Relaxed structures: CdZnCl4

In a sheet of CdZnCl4, a fraction x of the Zn atoms was replaced by Mg. Every composition used one cell of 12 atoms with 2 of these sites, and the atoms and the in-plane lattice relaxed.

A sheet of CdZnCl4, relaxed in PBE (GPAW):
12
Lattice="0 -7.4671 0 6.5097 3.7335 0 0 0 15.8704" pbc="T T F"
Cl 5.29 -1.867 6.511
Cl 5.29 1.867 6.511
Cl 2.263 -3.734 6.553
Cl 2.263 0 6.553
Cd 0 -3.734 7.935
Zn 3.255 -1.867 7.935
Cd 0 0 7.935
Zn 3.255 1.867 7.935
Cl 4.247 -3.734 9.318
Cl 4.247 0 9.318
Cl 1.219 -5.6 9.359
Cl 1.219 -1.867 9.359

A sheet of Cd2MgZnCl8, relaxed in PBE (GPAW):
12
Lattice="0 -7.5025 0 6.5393 3.7513 0 0 0 15.8792" pbc="T T F"
Cl 5.313 -1.876 6.523
Cl 5.352 1.876 6.505
Cl 2.267 -3.734 6.551
Cl 2.267 -0.017 6.551
Cd 0 -3.751 7.94
Zn 3.27 -1.876 7.94
Cd 0 0 7.94
Mg 3.27 1.876 7.94
Cl 4.273 -3.734 9.328
Cl 4.273 -0.017 9.328
Cl 1.187 -5.627 9.375
Cl 1.226 -1.876 9.356
